Relaxed structures: SrSnBr4

Hydrostatic pressure was applied to SrSnBr4. The atoms and the lattice relaxed at each pressure.

SrSnBr4 (P4/nmm), unstable to distortion according to a learned potential, relaxed in r2SCAN+rVV10 (our DFT code):
{"group": "P4/nmm", "origin": 2, "cell": {"a": 5.599, "c": 11.9}, "sites": [["Br", "2b", 0.25, 0.75, 0.5], ["Br", "2c", 0.25, 0.25, 0.3212], ["Br", "4f", 0.25, 0.75, 0.1591], ["Sn", "2c", 0.25, 0.25, 0.0961], ["Sr", "2c", 0.25, 0.25, 0.6376]]}

SrSnBr4 (P4/nmm), unstable to distortion according to a learned potential, relaxed in optB88-vdW (SIESTA):
{"group": "P4/nmm", "origin": 2, "cell": {"a": 5.595, "c": 11.701}, "sites": [["Br", "2b", 0.25, 0.75, 0.5], ["Br", "2c", 0.25, 0.25, 0.3199], ["Br", "4f", 0.25, 0.75, 0.1594], ["Sn", "2c", 0.25, 0.25, 0.0812], ["Sr", "2c", 0.25, 0.25, 0.6404]]}

SrSnBr4 (P4/nmm), at 1 GPa, relaxed in r2SCAN+rVV10 (our DFT code):
{"group": "P4/nmm", "origin": 2, "cell": {"a": 5.541, "c": 11.659}, "sites": [["Br", "2b", 0.25, 0.75, 0.5], ["Br", "2c", 0.25, 0.25, 0.3196], ["Br", "4f", 0.25, 0.75, 0.1578], ["Sn", "2c", 0.25, 0.25, 0.0894], ["Sr", "2c", 0.25, 0.25, 0.6403]]}

SrSnBr4 (P4/nmm), at 1 GPa, relaxed in rVV10 (our DFT code):
{"group": "P4/nmm", "origin": 2, "cell": {"a": 5.601, "c": 11.662}, "sites": [["Br", "2b", 0.25, 0.75, 0.5], ["Br", "2c", 0.25, 0.25, 0.3205], ["Br", "4f", 0.25, 0.75, 0.1579], ["Sn", "2c", 0.25, 0.25, 0.084], ["Sr", "2c", 0.25, 0.25, 0.6384]]}

SrSnBr4 (P4/nmm), at 1 GPa, relaxed in optB88-vdW (SIESTA):
{"group": "P4/nmm", "origin": 2, "cell": {"a": 5.542, "c": 11.521}, "sites": [["Br", "2b", 0.25, 0.75, 0.5], ["Br", "2c", 0.25, 0.25, 0.319], ["Br", "4f", 0.25, 0.75, 0.1585], ["Sn", "2c", 0.25, 0.25, 0.0757], ["Sr", "2c", 0.25, 0.25, 0.6419]]}

SrSnBr4 (P4/nmm), at 2 GPa, relaxed in r2SCAN+rVV10 (our DFT code):
{"group": "P4/nmm", "origin": 2, "cell": {"a": 5.491, "c": 11.475}, "sites": [["Br", "2b", 0.25, 0.75, 0.5], ["Br", "2c", 0.25, 0.25, 0.3188], ["Br", "4f", 0.25, 0.75, 0.1573], ["Sn", "2c", 0.25, 0.25, 0.0844], ["Sr", "2c", 0.25, 0.25, 0.6423]]}

SrSnBr4 (P4/nmm), at 2 GPa, relaxed in rVV10 (our DFT code):
{"group": "P4/nmm", "origin": 2, "cell": {"a": 5.547, "c": 11.487}, "sites": [["Br", "2b", 0.25, 0.75, 0.5], ["Br", "2c", 0.25, 0.25, 0.3195], ["Br", "4f", 0.25, 0.75, 0.1576], ["Sn", "2c", 0.25, 0.25, 0.0787], ["Sr", "2c", 0.25, 0.25, 0.6405]]}

SrSnBr4 (P4/nmm), at 2 GPa, relaxed in optB88-vdW (SIESTA):
{"group": "P4/nmm", "origin": 2, "cell": {"a": 5.495, "c": 11.371}, "sites": [["Br", "2b", 0.25, 0.75, 0.5], ["Br", "2c", 0.25, 0.25, 0.3184], ["Br", "4f", 0.25, 0.75, 0.1581], ["Sn", "2c", 0.25, 0.25, 0.0709], ["Sr", "2c", 0.25, 0.25, 0.6433]]}

SrSnBr4 (P4/nmm), at 3 GPa, relaxed in r2SCAN+rVV10 (our DFT code):
{"group": "P4/nmm", "origin": 2, "cell": {"a": 5.447, "c": 11.326}, "sites": [["Br", "2b", 0.25, 0.75, 0.5], ["Br", "2c", 0.25, 0.25, 0.3182], ["Br", "4f", 0.25, 0.75, 0.157], ["Sn", "2c", 0.25, 0.25, 0.0803], ["Sr", "2c", 0.25, 0.25, 0.6438]]}

SrSnBr4 (P4/nmm), at 3 GPa, relaxed in rVV10 (our DFT code):
{"group": "P4/nmm", "origin": 2, "cell": {"a": 5.5, "c": 11.344}, "sites": [["Br", "2b", 0.25, 0.75, 0.5], ["Br", "2c", 0.25, 0.25, 0.3189], ["Br", "4f", 0.25, 0.75, 0.1574], ["Sn", "2c", 0.25, 0.25, 0.0745], ["Sr", "2c", 0.25, 0.25, 0.6422]]}

SrSnBr4 (P4/nmm), at 3 GPa, relaxed in optB88-vdW (SIESTA):
{"group": "P4/nmm", "origin": 2, "cell": {"a": 5.453, "c": 11.246}, "sites": [["Br", "2b", 0.25, 0.75, 0.5], ["Br", "2c", 0.25, 0.25, 0.318], ["Br", "4f", 0.25, 0.75, 0.1579], ["Sn", "2c", 0.25, 0.25, 0.067], ["Sr", "2c", 0.25, 0.25, 0.6443]]}

SrSnBr4 (P4/nmm), at 4 GPa, relaxed in r2SCAN+rVV10 (our DFT code):
{"group": "P4/nmm", "origin": 2, "cell": {"a": 5.407, "c": 11.2}, "sites": [["Br", "2b", 0.25, 0.75, 0.5], ["Br", "2c", 0.25, 0.25, 0.3179], ["Br", "4f", 0.25, 0.75, 0.1569], ["Sn", "2c", 0.25, 0.25, 0.0769], ["Sr", "2c", 0.25, 0.25, 0.6451]]}

SrSnBr4 (P4/nmm), at 4 GPa, relaxed in rVV10 (our DFT code):
{"group": "P4/nmm", "origin": 2, "cell": {"a": 5.458, "c": 11.223}, "sites": [["Br", "2b", 0.25, 0.75, 0.5], ["Br", "2c", 0.25, 0.25, 0.3186], ["Br", "4f", 0.25, 0.75, 0.1575], ["Sn", "2c", 0.25, 0.25, 0.0709], ["Sr", "2c", 0.25, 0.25, 0.6435]]}

SrSnBr4 (P4/nmm), at 4 GPa, relaxed in optB88-vdW (SIESTA):
{"group": "P4/nmm", "origin": 2, "cell": {"a": 5.418, "c": 11.132}, "sites": [["Br", "2b", 0.25, 0.75, 0.5], ["Br", "2c", 0.25, 0.25, 0.318], ["Br", "4f", 0.25, 0.75, 0.158], ["Sn", "2c", 0.25, 0.25, 0.0639], ["Sr", "2c", 0.25, 0.25, 0.6452]]}
